Relaxed structures from a DFT study of interstitial Pd in AlN (P63mc)

They can include metastable forms and reference structures, such as a clean host or a free molecule. Learned potentials proposed many of the starting structures, and made any amorphous part.

A periodic cell (Al78N78Pd), relaxed in r2SCAN:
157
Lattice="10.8748 2.6908 4.9791 6.2141 5.3816 -9.9581 -1.5535 8.0724 9.9581" pbc="T T T"
Al 7.859 6.27 -7.279
N 6.213 7.232 -7.213
N 10.901 6.282 -5.546
N 4.551 6.225 -5.424
N 7.874 6.226 -5.407
Al 6.211 7.19 -5.163
Al 12.443 7.184 -4.965
Al 4.649 4.455 -4.928
Al 9.368 7.186 -4.913
N 6.208 7.183 -3.14
N 12.427 7.18 -3.057
N 10.876 9.881 -3.083
N 13.978 9.864 -3.079
N 4.663 4.465 -3.043
N 7.772 4.458 -3.027
N 9.349 7.192 -3.024
N 15.513 7.154 -3.043
N 7.788 9.879 -3.047
Al 3.108 3.591 -2.486
Al 6.209 3.573 -2.474
Al 4.672 6.292 -2.53
Al 7.747 6.293 -2.546
Al 10.883 6.281 -2.456
Al 13.975 6.265 -2.481
Al 6.213 8.959 -2.529
Al 9.332 8.99 -2.474
Al 12.42 8.986 -2.491
Al 15.454 8.961 -2.317
N 1.614 0.877 -0.758
N 3.08 3.582 -0.589
N 6.193 3.578 -0.585
N 4.656 6.278 -0.608
N 7.748 6.291 -0.632
N 13.979 6.263 -0.593
N 6.212 8.973 -0.607
N 9.317 8.998 -0.589
N 12.406 8.998 -0.597
N 4.665 11.654 -0.6
N 7.767 11.671 -0.581
N 10.87 11.672 -0.584
N 13.98 11.668 -0.581
N 10.879 6.288 -0.537
Al 9.281 7.203 -0.059
Al 3.083 1.792 0.011
Al 4.641 4.488 -0.009
Al 7.731 4.508 -0.047
Al 10.876 4.494 0.013
Al 3.113 7.178 -0.008
Al 6.201 7.183 -0.024
Al 12.462 7.21 -0.036
Al 4.665 9.867 -0.004
Al 7.755 9.874 -0.005
Al 10.862 9.881 0.009
Al 6.216 12.556 0.009
Al 9.318 12.565 0.015
Al 12.423 12.561 0.007
Al 13.942 9.885 0.056
Pd 0.035 0.943 0.92
N 7.715 4.511 1.843
N 9.263 7.224 1.829
N 12.48 7.229 1.845
N 3.123 1.789 1.92
N 1.536 4.481 1.893
N 4.639 4.487 1.897
N 3.111 7.177 1.891
N 6.202 7.184 1.885
N 4.663 9.873 1.899
N 7.76 9.874 1.897
N 10.869 9.869 1.911
N 13.965 9.897 1.939
N 9.328 12.56 1.918
N 12.419 12.556 1.909
N 15.514 12.567 1.931
N 10.872 4.519 2
N 6.248 12.533 1.951
Al 9.198 3.529 2.345
Al 10.87 6.476 2.302
Al 3.09 3.584 2.501
Al 6.188 3.595 2.488
Al 1.566 6.278 2.479
Al 4.658 6.282 2.482
Al 7.75 6.293 2.467
Al 3.116 8.968 2.478
Al 6.212 8.974 2.487
Al 9.301 8.994 2.489
Al 12.435 8.999 2.51
Al 7.786 11.649 2.52
Al 4.665 11.661 2.517
Al 10.874 11.663 2.506
Al 13.975 11.677 2.52
Al 12.423 14.34 2.499
Al 9.336 14.354 2.51
Al 10.864 4.631 3.981
N 9.251 3.572 4.214
N 10.87 6.435 4.192
N 3.108 3.59 4.406
N 6.217 3.596 4.391
N 1.581 6.293 4.375
N 4.67 6.284 4.383
N 7.779 6.28 4.37
N 3.122 8.969 4.375
N 6.221 8.969 4.391
N 9.316 8.979 4.39
N 12.426 8.982 4.402
N 7.787 11.646 4.42
N 4.665 11.662 4.419
N 10.874 11.666 4.406
N 13.975 11.669 4.413
N 12.436 14.351 4.4
N 0.001 3.721 4.514
Al 1.575 4.517 5.025
Al 4.665 4.494 4.978
Al 7.786 4.488 4.973
Al 3.122 7.184 4.976
Al 6.225 7.174 4.975
Al 9.328 7.182 4.962
Al 12.411 7.183 4.972
Al 1.577 9.865 4.952
Al 4.669 9.863 4.982
Al 7.771 9.861 4.993
Al 10.871 9.872 4.988
Al 6.235 12.523 5.041
Al 9.325 12.563 5.005
Al 12.426 12.559 4.998
Al 13.991 15.254 4.981
N 0.005 7.13 6.83
N 1.593 9.88 6.837
N 3.111 7.184 6.88
N 6.225 7.171 6.876
N 9.335 7.167 6.862
N 4.667 9.858 6.88
N 7.768 9.865 6.895
N 10.874 9.866 6.892
N 12.417 12.544 6.897
N 9.322 12.56 6.915
Al 0.109 8.901 7.333
Al 1.567 6.275 7.482
Al 4.666 6.286 7.472
Al 7.781 6.274 7.474
Al 3.123 8.971 7.478
Al 6.213 8.961 7.466
Al 9.319 8.959 7.458
Al 7.773 11.655 7.496
Al 10.871 11.653 7.487
Al 10.874 6.346 7.595
N 9.307 8.975 9.349
N 3.098 8.976 9.378
N 6.199 8.968 9.361
N 7.769 11.67 9.414
N 10.867 11.657 9.407
Al 7.757 9.847 9.927
Al 10.878 9.83 9.922
Al 9.3 7.202 10.005
Al 4.651 9.866 9.967
N 7.76 9.827 11.812
N 4.668 9.871 11.867
Al 9.32 8.965 12.449

A periodic cell (Al78N78Pd, charge -2), relaxed in r2SCAN:
157
Lattice="10.8748 2.6908 4.9791 6.2141 5.3816 -9.9581 -1.5535 8.0724 9.9581" pbc="T T T"
Al 7.785 6.252 -7.535
N 4.686 6.27 -5.665
N 7.81 6.25 -5.659
N 10.869 6.272 -5.587
Al 6.267 7.181 -5.14
Al 4.657 4.498 -5.003
Al 7.766 4.495 -4.986
Al 12.424 7.149 -4.995
Al 9.314 7.16 -4.978
N 6.344 7.184 -3.313
N 4.659 4.54 -3.104
N 7.752 4.494 -3.085
N 15.526 7.147 -3.101
N 9.331 7.162 -3.079
N 12.403 7.169 -3.115
N 10.828 9.873 -3.146
N 13.972 9.858 -3.089
N 7.723 9.833 -3.047
Al 4.654 6.429 -2.871
Al 15.544 8.944 -2.562
Al 12.362 8.961 -2.597
Al 3.116 3.626 -2.506
Al 6.184 3.619 -2.495
Al 7.751 6.295 -2.513
Al 10.869 6.272 -2.486
Al 13.942 6.318 -2.451
Al 6.098 8.905 -2.47
Al 9.294 8.967 -2.501
Pd 4.227 7.837 -1.12
N 12.352 8.937 -0.741
N 13.979 11.692 -0.698
N 1.55 0.887 -0.614
N 3.103 3.577 -0.603
N 6.19 3.586 -0.587
N 7.736 6.288 -0.595
N 10.863 6.273 -0.584
N 13.964 6.324 -0.567
N 9.34 8.97 -0.594
N 4.65 11.622 -0.614
N 7.79 11.679 -0.618
N 10.871 11.657 -0.647
N 6.304 9.024 -0.504
Al 13.929 9.839 -0.301
Al 3.108 1.78 -0.035
Al 7.73 4.498 0.005
Al 10.846 4.489 0.017
Al 9.305 7.181 -0.008
Al 12.408 7.207 -0.002
Al 7.819 9.9 0.011
Al 10.89 9.867 -0.029
Al 6.215 12.533 -0.047
Al 9.334 12.564 -0.033
Al 4.64 4.408 0.13
Al 6.229 7.187 0.136
Al 4.674 9.874 0.134
N 4.604 6.2 0.287
N 3.007 8.96 0.29
Al 2.87 7.041 0.43
N 13.844 9.781 1.486
N 15.606 12.665 1.66
N 0.002 1.772 1.846
N 12.466 12.53 1.832
N 3.109 1.766 1.86
N 1.547 4.465 1.881
N 7.757 4.48 1.911
N 10.857 4.488 1.912
N 9.335 7.177 1.899
N 12.418 7.191 1.902
N 7.82 9.898 1.915
N 10.891 9.869 1.885
N 6.224 12.548 1.852
N 9.35 12.558 1.874
N 4.661 4.308 2.035
N 6.31 7.229 2.029
N 4.75 9.916 2.023
Al 14.101 11.58 2.089
Al 4.67 6.227 2.326
N 2.976 7.103 2.264
Al 3.064 9.007 2.335
Al 3.073 3.536 2.523
Al 6.235 3.525 2.526
Al 9.312 3.573 2.481
Al 7.796 6.277 2.525
Al 10.881 6.286 2.48
Al 6.268 9.005 2.542
Al 9.345 8.979 2.48
Al 12.479 9.005 2.476
Al 4.68 11.68 2.511
Al 7.786 11.678 2.474
Al 10.912 11.658 2.476
Al 9.329 14.344 2.468
Al 12.454 14.298 2.474
Al 1.442 6.211 2.626
N 0.003 3.585 4.272
N 4.674 6.255 4.335
N 3.058 3.562 4.408
N 6.228 3.558 4.414
N 9.313 3.552 4.383
N 7.788 6.257 4.415
N 10.865 6.257 4.377
N 12.362 8.934 4.412
N 3.086 9.012 4.353
N 6.22 8.986 4.428
N 9.306 8.973 4.382
N 4.659 11.693 4.397
N 7.761 11.67 4.375
N 10.859 11.663 4.383
N 12.418 14.315 4.373
N 1.466 6.23 4.486
Al 3.093 7.179 4.825
Al 4.634 4.486 4.91
Al 10.871 4.46 4.936
Al 6.19 7.167 4.916
Al 1.546 9.881 4.945
Al 4.633 9.877 4.938
Al 1.505 4.442 5.032
Al 7.768 4.464 4.972
Al 12.419 7.149 4.965
Al 9.325 7.181 4.955
Al 7.757 9.881 4.97
Al 10.846 9.871 4.981
Al 9.306 12.555 4.976
Al 13.975 15.198 4.961
Al 12.35 12.573 5.115
N 3.087 7.182 6.804
N 6.193 7.184 6.828
N 9.319 7.193 6.841
N -0.016 7.197 6.902
N 1.544 9.898 6.862
N 4.64 9.897 6.856
N 7.743 9.887 6.858
N 10.852 9.873 6.882
N 9.279 12.551 6.88
N 12.273 12.639 7.016
Al 1.548 6.265 7.425
Al 4.629 6.283 7.392
Al 7.749 6.302 7.379
Al 10.868 6.262 7.39
Al 0.003 8.985 7.448
Al 3.095 8.967 7.411
Al 6.186 8.98 7.414
Al 9.289 8.997 7.423
Al 7.732 11.669 7.471
Al 10.816 11.659 7.526
N 3.11 8.97 9.329
N 6.202 8.974 9.321
N 9.293 9.023 9.292
N 7.734 11.675 9.373
N 10.835 11.656 9.414
Al 9.351 7.216 9.792
Al 6.204 7.178 9.882
Al 4.659 9.858 9.937
Al 7.745 9.87 9.932
Al 10.829 9.866 9.997
N 4.692 9.821 11.843
N 7.762 9.863 11.837
Al 9.32 8.949 12.415

A periodic cell (Al78N78Pd, charge -1, atomic moments summing to 0.7 μB), relaxed in r2SCAN:
157
Lattice="10.8748 2.6908 4.9791 6.2141 5.3816 -9.9581 -1.5535 8.0724 9.9581" pbc="T T T"
Al 7.813 6.36 -7.268
N 4.651 6.284 -5.532
N 10.886 6.272 -5.547
N 7.776 6.412 -5.398
Al 12.448 7.18 -4.977
Al 4.611 4.49 -4.924
Al 6.189 7.208 -4.926
Al 9.36 7.209 -4.919
N 7.767 4.486 -3.137
N 12.415 7.186 -3.08
N 7.781 9.811 -3.124
N 10.877 9.872 -3.074
N 13.98 9.863 -3.084
N 4.636 4.503 -3.034
N 6.188 7.184 -3.037
N 9.345 7.186 -3.037
N 15.478 7.162 -3.013
Al 3.107 3.588 -2.464
Al 6.224 3.594 -2.537
Al 4.649 6.285 -2.459
Al 7.765 6.266 -2.536
Al 10.883 6.292 -2.468
Al 13.949 6.283 -2.474
Al 6.21 8.969 -2.485
Al 9.336 8.962 -2.466
Al 12.433 8.97 -2.483
Al 15.534 8.967 -2.459
Al 6.246 12.532 -0.906
N 1.62 1.043 -0.842
N 4.56 11.526 -0.844
N 7.859 11.611 -0.755
N 3.116 3.591 -0.568
N 6.212 3.58 -0.614
N 4.661 6.285 -0.566
N 7.764 6.285 -0.614
N 10.869 6.296 -0.584
N 13.941 6.29 -0.581
N 6.226 8.984 -0.587
N 9.321 8.975 -0.572
N 12.421 8.971 -0.579
N 10.876 11.661 -0.58
N 13.963 11.651 -0.603
Al 10.844 4.497 -0.059
Al 3.096 1.781 0.002
Al 1.548 4.461 0.01
Al 4.671 4.483 -0.009
Al 7.755 4.492 -0.039
Al 3.103 7.162 0.016
Al 6.222 7.187 -0.009
Al 9.308 7.177 -0.003
Al 12.41 7.179 0.022
Al 4.67 9.879 -0.003
Al 7.768 9.894 0.005
Al 10.872 9.869 0.016
Al 13.97 9.866 0.018
Al 9.302 12.547 0.006
Al 12.424 12.553 0.013
Pd 5.428 13.018 1.045
N 10.831 4.506 1.82
N 15.527 12.49 1.827
N 3.117 1.807 1.918
N 1.56 4.49 1.916
N 4.673 4.492 1.89
N 7.746 4.498 1.861
N 3.106 7.163 1.915
N 6.223 7.194 1.896
N 9.316 7.175 1.9
N 12.418 7.166 1.921
N 4.659 9.857 1.911
N 7.785 9.88 1.909
N 10.877 9.865 1.918
N 13.964 9.86 1.918
N 9.326 12.541 1.911
N 12.439 12.56 1.912
N -0.017 1.842 1.963
Al 9.295 3.601 2.446
Al 3.128 3.597 2.485
Al 6.215 3.587 2.482
Al 1.558 6.273 2.501
Al 4.679 6.281 2.474
Al 7.764 6.279 2.484
Al 10.86 6.27 2.502
Al 3.115 8.96 2.48
Al 6.224 8.989 2.5
Al 9.325 8.96 2.501
Al 12.422 8.959 2.512
Al 13.981 11.647 2.51
Al 10.889 11.661 2.507
Al 9.315 14.34 2.505
Al 12.424 14.36 2.499
Al 4.613 11.588 2.685
Al 7.848 11.619 2.653
N 6.303 12.51 2.838
N 9.27 3.615 4.319
N -0.008 3.604 4.384
N 3.137 3.602 4.383
N 6.21 3.589 4.384
N 10.873 6.245 4.402
N 1.558 6.27 4.419
N 4.681 6.277 4.371
N 7.767 6.282 4.387
N 3.116 8.949 4.369
N 9.343 8.937 4.403
N 6.225 8.976 4.408
N 12.425 8.953 4.409
N 13.99 11.637 4.409
N 10.918 11.659 4.408
N 12.45 14.364 4.399
N 4.547 11.595 4.558
N 7.918 11.579 4.566
Al 6.236 12.547 4.802
Al 3.137 7.174 4.943
Al 1.589 9.884 4.939
Al 1.562 4.448 4.95
Al 10.887 4.398 4.969
Al 4.675 4.493 4.98
Al 7.763 4.485 4.969
Al 9.335 7.149 4.987
Al 6.224 7.177 4.975
Al 4.651 9.828 5.037
Al 7.802 9.819 5.044
Al 10.879 9.862 4.994
Al 9.385 12.558 5.047
Al 12.459 12.57 4.992
Al 14.059 15.278 4.973
N 3.159 7.187 6.828
N 1.616 9.897 6.808
N 6.223 7.166 6.873
N 9.316 7.186 6.892
N 4.668 9.837 6.918
N 7.772 9.832 6.934
N 10.878 9.863 6.904
N 9.359 12.57 6.938
N 12.43 12.552 6.901
N 0.014 7.163 6.968
Al 1.684 6.202 7.335
Al 0.011 9.104 7.29
Al 7.754 11.67 7.402
Al 4.683 6.279 7.478
Al 7.768 6.268 7.461
Al 10.87 6.297 7.475
Al 6.212 8.948 7.486
Al 3.111 8.966 7.476
Al 9.328 8.965 7.494
Al 10.89 11.652 7.497
N 7.751 11.67 9.314
N 3.1 8.956 9.374
N 6.2 8.952 9.37
N 9.326 8.972 9.408
N 10.884 11.648 9.41
Al 9.309 7.147 9.918
Al 7.735 9.889 9.898
Al 4.651 9.864 9.952
Al 10.885 9.857 9.977
N 7.719 9.893 11.777
N 4.652 9.862 11.858
Al 9.201 8.893 12.269

A periodic cell (Al78N78Pd, charge +1, atomic moments summing to 0.9 μB), relaxed in r2SCAN:
157
Lattice="10.8748 2.6908 4.9791 6.2141 5.3816 -9.9581 -1.5535 8.0724 9.9581" pbc="T T T"
Al 7.859 6.253 -7.276
N 6.237 7.193 -7.321
N 10.888 6.277 -5.547
N 4.569 6.247 -5.403
N 7.861 6.225 -5.412
Al 6.227 7.178 -5.103
Al 12.424 7.181 -4.972
Al 4.657 4.461 -4.915
Al 9.361 7.182 -4.91
N 6.213 7.179 -3.12
N 12.431 7.188 -3.063
N 15.545 7.221 -3.075
N 7.778 9.872 -3.059
N 10.871 9.881 -3.087
N 13.981 9.871 -3.079
N 4.663 4.468 -3.037
N 7.77 4.458 -3.02
N 9.345 7.19 -3.023
Al 3.11 3.594 -2.479
Al 6.208 3.571 -2.466
Al 4.672 6.29 -2.513
Al 7.75 6.288 -2.527
Al 10.882 6.285 -2.459
Al 13.977 6.29 -2.488
Al 6.214 8.955 -2.514
Al 9.326 8.989 -2.477
Al 12.411 8.993 -2.491
Al 15.42 9.001 -2.255
N 1.568 0.908 -0.687
N 3.082 3.585 -0.586
N 6.191 3.576 -0.58
N 4.655 6.277 -0.598
N 7.749 6.286 -0.62
N 13.993 6.279 -0.6
N 6.213 8.969 -0.599
N 9.316 8.995 -0.592
N 12.414 8.998 -0.596
N 4.662 11.637 -0.612
N 7.766 11.67 -0.59
N 10.863 11.667 -0.589
N 13.977 11.665 -0.582
N 10.881 6.29 -0.539
Al 9.281 7.203 -0.053
Al 3.093 1.804 0.021
Al 4.643 4.489 -0.003
Al 7.729 4.503 -0.043
Al 10.877 4.497 0.005
Al 3.11 7.177 -0.002
Al 6.202 7.179 -0.013
Al 12.461 7.212 -0.033
Al 4.665 9.853 -0.001
Al 7.757 9.872 -0.004
Al 10.86 9.878 0.007
Al 6.222 12.529 0.007
Al 9.317 12.564 0.012
Al 12.415 12.554 0.001
Al 13.936 9.893 0.075
N 7.715 4.503 1.849
N 9.265 7.222 1.836
N 3.101 1.784 1.919
N 1.534 4.479 1.89
N 4.632 4.485 1.901
N 3.104 7.18 1.897
N 6.199 7.184 1.893
N 12.48 7.23 1.852
N 4.659 9.883 1.903
N 7.756 9.876 1.898
N 10.866 9.866 1.909
N 13.967 9.893 1.949
N 6.248 12.546 1.939
N 12.415 12.544 1.902
N 9.323 12.559 1.912
N 15.518 12.553 1.921
N 10.87 4.517 2.009
Al 9.197 3.512 2.314
Al 10.871 6.487 2.313
Al 3.086 3.583 2.503
Al 6.181 3.591 2.483
Al 1.56 6.278 2.482
Al 4.652 6.282 2.485
Al 7.747 6.289 2.466
Al 3.113 8.972 2.482
Al 6.21 8.975 2.49
Al 9.297 8.995 2.491
Al 12.432 9.003 2.514
Al 7.788 11.648 2.52
Al 4.681 11.661 2.523
Al 10.867 11.658 2.505
Al 13.972 11.674 2.521
Al 9.325 14.349 2.51
Al 12.402 14.324 2.478
Al 10.836 4.634 3.958
N 9.245 3.54 4.194
N 10.865 6.416 4.218
N 3.103 3.582 4.405
N 6.212 3.591 4.388
N 1.569 6.284 4.379
N 4.664 6.282 4.384
N 7.778 6.27 4.37
N 3.117 8.971 4.379
N 6.218 8.966 4.393
N 9.311 8.976 4.394
N 12.424 8.979 4.404
N 7.78 11.645 4.418
N 4.664 11.666 4.418
N 10.867 11.656 4.405
N 13.974 11.668 4.413
N 12.403 14.326 4.383
N -0.002 3.675 4.48
Al 13.949 15.181 4.914
Al 1.567 4.504 5.013
Al 4.656 4.493 4.975
Al 7.77 4.482 4.969
Al 3.114 7.181 4.974
Al 6.218 7.17 4.974
Al 9.317 7.184 4.965
Al 12.416 7.186 4.974
Al 1.577 9.873 4.955
Al 4.666 9.86 4.984
Al 7.766 9.861 4.997
Al 10.868 9.867 4.989
Al 12.415 12.54 4.994
Al 9.322 12.557 5.004
Al 6.237 12.521 5.05
Pd 10.741 3.492 5.844
N 0.003 7.14 6.845
N 3.106 7.183 6.877
N 6.221 7.171 6.874
N 9.336 7.162 6.863
N 1.581 9.879 6.852
N 4.664 9.86 6.88
N 7.769 9.863 6.902
N 10.873 9.872 6.894
N 9.32 12.563 6.916
N 12.426 12.569 6.895
Al 0.1 8.906 7.354
Al 1.568 6.268 7.472
Al 4.661 6.287 7.469
Al 7.772 6.286 7.474
Al 3.122 8.97 7.475
Al 6.21 8.961 7.465
Al 9.323 8.958 7.462
Al 7.773 11.654 7.502
Al 10.874 11.662 7.485
Al 10.88 6.332 7.569
N 3.088 8.976 9.375
N 6.193 8.962 9.361
N 9.315 8.964 9.355
N 7.77 11.662 9.426
N 10.871 11.664 9.408
Al 7.756 9.832 9.922
Al 10.877 9.838 9.926
Al 9.305 7.185 9.995
Al 4.647 9.864 9.964
N 7.753 9.808 11.81
N 4.654 9.867 11.863
Al 9.321 8.949 12.434

A periodic cell (Al78N78Pd, charge +3, atomic moments summing to 0.8 μB), relaxed in r2SCAN:
157
Lattice="10.8748 2.6908 4.9791 6.2141 5.3816 -9.9581 -1.5535 8.0724 9.9581" pbc="T T T"
Al 7.764 6.309 -7.455
N 4.657 6.295 -5.553
N 10.888 6.337 -5.58
N 7.762 6.296 -5.544
Al 7.666 4.52 -5.099
Al 4.592 4.508 -5.013
Al 6.201 7.191 -4.951
Al 9.322 7.191 -4.953
Al 12.441 7.204 -4.933
N 4.556 4.53 -3.11
N 7.736 4.463 -3.105
N 9.314 7.152 -3.053
N 13.985 9.858 -3.055
N 6.219 7.159 -3.048
N 12.428 7.183 -3.049
N 15.529 7.178 -3.047
N 10.857 9.838 -3.043
N 7.766 9.857 -3.043
Al 6.011 3.605 -2.634
Al 3.045 3.586 -2.48
Al 4.637 6.312 -2.477
Al 10.885 6.297 -2.463
Al 13.973 6.273 -2.478
Al 9.309 8.954 -2.452
Al 12.431 8.97 -2.464
Al 15.536 8.974 -2.474
Al 7.769 6.295 -2.435
Al 6.221 8.963 -2.449
N 3.128 3.585 -0.583
N 6.299 3.575 -0.632
N 4.673 6.274 -0.58
N 10.869 6.277 -0.574
N 13.951 6.268 -0.58
N 12.429 8.978 -0.568
N 10.881 11.682 -0.56
N 13.99 11.677 -0.576
N 1.559 0.886 -0.536
N 7.771 6.28 -0.55
N 6.226 8.968 -0.542
N 9.317 8.973 -0.548
N 4.679 11.653 -0.506
N 7.772 11.658 -0.53
Al 3.099 1.798 0.026
Al 1.562 4.487 0.027
Al 4.647 4.505 0.01
Al 3.108 7.173 0.016
Al 6.212 7.181 0.033
Al 9.332 7.183 0.036
Al 12.415 7.185 0.017
Al 4.668 9.855 0.04
Al 10.88 9.865 0.018
Al 13.976 9.876 0.019
Al 12.45 12.541 0.011
Al 9.318 12.552 0.044
Al 10.922 4.513 0.06
Al 7.77 9.867 0.052
Al 6.224 12.555 0.067
Al 7.782 4.586 0.198
N -0.002 1.804 1.929
N 3.107 1.804 1.918
N 1.554 4.488 1.921
N 4.674 4.466 1.894
N 3.104 7.162 1.911
N 6.211 7.164 1.931
N 9.314 7.172 1.931
N 12.398 7.185 1.916
N 4.654 9.853 1.94
N 10.877 9.87 1.912
N 13.97 9.89 1.916
N 12.441 12.588 1.892
N 15.55 12.555 1.939
N 7.743 4.507 2.032
N 10.891 4.493 1.963
N 7.767 9.873 1.99
N 6.225 12.554 2
N 9.328 12.566 1.966
Al 3.102 3.595 2.512
Al 9.331 3.589 2.534
Al 1.55 6.276 2.514
Al 4.65 6.265 2.501
Al 10.867 6.285 2.534
Al 3.096 8.948 2.506
Al 6.193 8.948 2.496
Al 9.345 8.96 2.501
Al 12.429 8.974 2.506
Al 4.633 11.648 2.487
Al 7.785 11.667 2.53
Al 10.91 11.654 2.477
Al 13.991 11.673 2.512
Al 9.32 14.386 2.497
Al 6.202 3.593 2.563
Al 7.767 6.304 2.56
Al 12.426 14.346 2.566
N 0.001 3.59 4.418
N 3.1 3.588 4.41
N 6.208 3.599 4.439
N 9.327 3.588 4.431
N 1.541 6.273 4.413
N 4.636 6.253 4.398
N 7.78 6.29 4.439
N 10.884 6.28 4.427
N 3.077 8.944 4.403
N 6.177 8.932 4.412
N 9.34 8.96 4.413
N 12.437 8.964 4.405
N 4.608 11.643 4.407
N 10.941 11.644 4.364
N 14 11.658 4.409
N 12.42 14.346 4.445
N 7.795 11.672 4.574
Al 4.611 9.837 4.94
Al 7.752 9.759 4.866
Al 9.503 12.656 4.873
Al 1.551 4.484 5.011
Al 4.645 4.472 5.019
Al 7.776 4.484 5.007
Al 10.875 4.485 5.011
Al 6.192 7.109 4.965
Al 3.091 7.155 5
Al 9.339 7.165 5.022
Al 1.54 9.862 4.998
Al 10.898 9.863 4.998
Al 12.467 12.552 5.013
Al 13.984 15.252 5.011
Al 7.9 11.74 6.553
N 4.607 9.835 6.85
N 9.43 12.617 6.79
N 6.193 7.065 6.864
N 0.002 7.17 6.926
N 3.098 7.157 6.908
N 9.314 7.195 6.917
N 1.54 9.863 6.904
N 7.736 9.855 6.867
N 10.861 9.874 6.898
N 12.439 12.549 6.901
Al 6.127 8.788 7.338
Al 4.624 6.228 7.497
Al 7.786 6.249 7.486
Al 1.547 6.262 7.515
Al 10.878 6.286 7.498
Al 3.056 8.936 7.496
Al -0.003 8.957 7.523
Al 9.347 8.968 7.532
Al 10.898 11.658 7.496
Pd 6.478 10.918 8.246
N 6.246 9.044 9.334
N 3.109 8.966 9.399
N 9.328 8.97 9.415
N 10.866 11.656 9.387
N 7.777 11.662 9.798
Al 9.337 7.168 9.999
Al 4.622 9.842 10.027
Al 10.888 9.869 10.004
Al 7.865 9.824 10.163
N 4.679 9.879 11.884
N 7.785 9.826 12.001
Al 9.355 8.946 12.543

A periodic cell (Al32N32Pd, charge +4), relaxed in r2SCAN:
65
Lattice="7.7677 2.6908 -4.9791 -1.5535 8.0724 -4.9791 7.7677 2.6908 4.9791" pbc="T T T"
N 4.696 9.892 -7.945
N 7.783 9.886 -7.939
Al 3.149 9.009 -7.374
Al 6.234 8.99 -7.367
N 4.651 6.296 -5.544
N 7.771 6.307 -5.517
N 3.106 9.004 -5.472
N 6.21 8.979 -5.451
N 9.308 9.005 -5.476
N 10.874 11.685 -5.515
Al 6.202 7.149 -4.974
Al 4.666 9.909 -4.964
Al 7.76 9.9 -4.965
Al 4.61 4.54 -4.927
Al 3.118 7.198 -4.905
Al 9.301 7.219 -4.909
Al 10.851 9.902 -4.909
Al 7.771 4.607 -4.813
Al 0.091 7.151 -4.806
Al 12.347 12.533 -4.811
N 6.213 7.032 -3.084
N 12.261 7.3 -3.099
N 1.56 4.504 -3.014
N 4.686 4.498 -3.043
N 7.788 4.483 -2.968
N 10.865 4.517 -3.025
N 3.118 7.203 -3.015
N 9.253 7.225 -3.011
N 4.691 9.924 -2.981
N 7.718 9.923 -2.974
N 10.822 9.942 -3.011
N 13.972 9.901 -3.025
Al 6.214 8.72 -2.624
Al 6.216 3.616 -2.402
Al 9.337 3.603 -2.388
Al 0.008 3.659 -2.404
Al 3.129 3.656 -2.439
Al 1.574 6.295 -2.398
Al 4.636 6.269 -2.44
Al 7.777 6.262 -2.396
Al 10.792 6.327 -2.446
Al 3.075 8.969 -2.402
Al 9.342 8.985 -2.376
Al 12.369 9.058 -2.447
N 1.512 0.896 -0.575
N 3.071 3.614 -0.551
N 4.644 6.339 -0.552
N 10.878 6.318 -0.565
N 14.022 6.281 -0.569
N 6.218 9.049 -0.574
N 6.185 3.633 -0.486
N 9.334 3.629 -0.474
N 7.762 6.306 -0.495
N 9.336 8.988 -0.503
Al 7.759 4.503 0.014
Al 10.914 4.549 0.008
Al 4.596 4.551 -0.003
Al 3.143 1.859 0.07
Al 6.2 7.156 0.068
Al 9.331 7.196 0.075
N 11.022 4.599 1.898
N 7.758 4.471 1.997
Al 5.953 3.767 2.37
Al 9.561 3.756 2.364
Pd 7.763 2.723 3.254
